Computed properties of SnPtO4 (P2/m)

The starting structure is a calculated one from the Open Quantum Materials Database.

How was it computed?
r2SCAN: meta-GGA DFT (VASP), gave the structure
HSE06: hybrid DFT (VASP), at the r2SCAN geometry
PBEsol: plane-wave DFT (VASP), relaxed for itself

Computing times, on virtual CPUs of a shared AMD EPYC server
Method | k-points | One run
r2SCAN (VASP) | 5×8×5 | 2.4 min on 1 CPU
PBEsol (VASP) | 5×8×5 | 48 s on 1 CPU
LAK (VASP) | 5×8×5 | 1.9 min on 1 CPU
MGGAC (VASP) | 5×8×5 | 1.7 min on 1 CPU
HSE03 (VASP) | 3×4×3 | 3.4 min on 4 CPUs
HSE06 (VASP) | 3×4×3 | 3.3 min on 4 CPUs
One run is the wall time to compute the 6-atom cell from scratch, at fixed geometry with those k-points, plus any analysis of its bands, orbitals and charges, which differs between methods.

Spin-orbit coupling is left out of the properties listed below, though the crystal holds Pt. The thermal expansion is from quasi-harmonic theory to first order, for the perfect crystal. Against 74 measured crystals, r2SCAN's mean coefficient was typically 10% off, and one time in ten 30% or more. PBEsol's was no worse, at 9% and 21%. The phonons were computed in supercells, with k-meshes of their own. The learned potential's expansion is only a rough guide: typically 10% off PBEsol's, and at times a third or more.

Where are the atoms?
The crystal is monoclinic (P2/m). Its primitive cell in POSCAR format:
SnPtO4
1.0
4.6267 0 -0.0051
0 3.2056 0
-0.0338 0 4.676
O Sn Pt
4 1 1
Direct
0.294 0 0.3156
0.706 0 0.6844
0.1994 0.5 0.8267
0.8006 0.5 0.1733
0.5 0.5 0.5
0 0 0

What is known of its stability?
At 0 K, r2SCAN finds no imaginary vibration at the zone centre.

What does the calculation predict?
Method | Band gap (eV) | Formation energy (eV/atom) | Volume per atom (Å³) | Mean linear thermal expansion coefficient at 300 K (10⁻⁶/K)
r2SCAN | 0.37 | −1.242 | 11.56 | 5.66
HSE06 | 1.53 | n/a | n/a | n/a
PBEsol | 0.46 | −1.159 | 11.47 | 5.70

In r2SCAN the gap is indirect; the valence edge is mainly O p and Pt d; the conduction edge is mainly Pt d and O p.